Relaxed structures: NbTaCSi

Hydrostatic pressure was applied to NbTaCSi. The atoms and the lattice relaxed at each pressure.

NbTaCSi (R3m), at 2.5 GPa, relaxed in r2SCAN (VASP):
{"group": "R3m", "cell": {"a": 3.156, "c": 19.417}, "sites": [["C", "3a", 0, 0, 0.7508], ["Nb", "3a", 0, 0, 0.0222], ["Si", "3a", 0, 0, 0.2493], ["Ta", "3a", 0, 0, 0.4776]]}

NbTaCSi (R3m), at 2.5 GPa, relaxed in PBEsol (GPAW):
{"group": "R3m", "cell": {"a": 3.11, "c": 19.619}, "sites": [["C", "3a", 0, 0, 0.2497], ["Nb", "3a", 0, 0, 0.9774], ["Si", "3a", 0, 0, 0.7504], ["Ta", "3a", 0, 0, 0.5226]]}

NbTaCSi (R3m), at 5 GPa, relaxed in r2SCAN (VASP):
{"group": "R3m", "cell": {"a": 3.143, "c": 19.356}, "sites": [["C", "3a", 0, 0, 0.7508], ["Nb", "3a", 0, 0, 0.022], ["Si", "3a", 0, 0, 0.2494], ["Ta", "3a", 0, 0, 0.4779]]}

NbTaCSi (R3m), at 5 GPa, relaxed in PBEsol (GPAW):
{"group": "R3m", "cell": {"a": 3.097, "c": 19.565}, "sites": [["C", "3a", 0, 0, 0.7503], ["Nb", "3a", 0, 0, 0.0224], ["Si", "3a", 0, 0, 0.2496], ["Ta", "3a", 0, 0, 0.4777]]}

NbTaCSi (R3m), at 10 GPa, relaxed in r2SCAN (VASP):
{"group": "R3m", "cell": {"a": 3.118, "c": 19.25}, "sites": [["C", "3a", 0, 0, 0.2493], ["Nb", "3a", 0, 0, 0.9785], ["Si", "3a", 0, 0, 0.7506], ["Ta", "3a", 0, 0, 0.5217]]}

NbTaCSi (R3m), at 10 GPa, relaxed in PBEsol (GPAW):
{"group": "R3m", "cell": {"a": 3.072, "c": 19.476}, "sites": [["C", "3a", 0, 0, 0.7502], ["Nb", "3a", 0, 0, 0.022], ["Si", "3a", 0, 0, 0.2497], ["Ta", "3a", 0, 0, 0.4781]]}
